Computed properties of Ta4MgC2As (P-6m2)

This crystal was built from Ta4InC2As (P-6m2) by replacing In by Mg.

We optimised the atoms and lattice with plane-wave r2SCAN in our DFT code, keeping the symmetry. We then ran RPA@r2SCAN (VASP) on the result. For comparison we relaxed it with the hybrid HSE06 (our DFT code) and PBEsol (our DFT code).

Computing times, on virtual CPUs of a shared AMD EPYC server
Method | k-points | One run
r2SCAN (our DFT code) | 14×14×3 | 53 s on 1 CPU
PBEsol (our DFT code) | 14×14×3 | 31 s on 1 CPU
r2SCAN+SOC (our DFT code) | 14×14×3 | 98 s on 4 CPUs
HSE06 (our DFT code) | 11×11×3 | 44 s on 6 CPUs
RPA@r2SCAN (VASP) | n/a | not given
One run is the wall time to compute the 8-atom cell from scratch, at fixed geometry with those k-points, plus any analysis of its bands, orbitals and charges, which differs between methods. The RPA's time for a cell covers about twenty starts of its program, on the primitive cell and several k-meshes, which count as one run.

The formation energy's elemental references include diamond-cubic C. The RPA's numerical error is about 5 meV per atom in a crystal with a clear gap and 15 in one without, or at times three times that, so it doesn't resolve smaller differences. HSE06 tends to make a metal's bands too wide and its moments too large, so a GGA is often nearer to measurement. The density of states is a broadened average over interpolated bands, and can be 20% or more from the value at the Fermi level itself.

The crystal is hexagonal, P-6m2 (No. 187), with a = 3.230 Å, c = 13.285 Å. Its sites are C 2h (1/3, 2/3, 0.2704); As 1b (0, 0, 1/2); Mg 1e (2/3, 1/3, 0); Ta 2i (2/3, 1/3, 0.3610), 2g (0, 0, 0.1863).

Property | r2SCAN | HSE06 | PBEsol | RPA@r2SCAN
Formation energy (eV/atom) | −0.515 | −0.561 | −0.493 | −0.506
Volume per atom (Å³) | 15.00 | 14.91 | 14.74 | n/a
Bulk modulus (GPa) | 156 | 162 | 166 | n/a
Density of states at E_F (states/eV per atom) | 0.35 | 0.27 | 0.37 | n/a
Shear modulus (GPa) | 109 | 118 | 108 | n/a
Debye temperature from elasticity (K) | 408 | 422 | 405 | n/a
Highest phonon at Γ (cm⁻¹) | n/a | 665 | 663 | n/a

It has no band gap in r2SCAN, and the states at the Fermi level are mainly Ta d. It has none in HSE06 either.

At 0 K, PBEsol finds no imaginary vibration at the zone centre.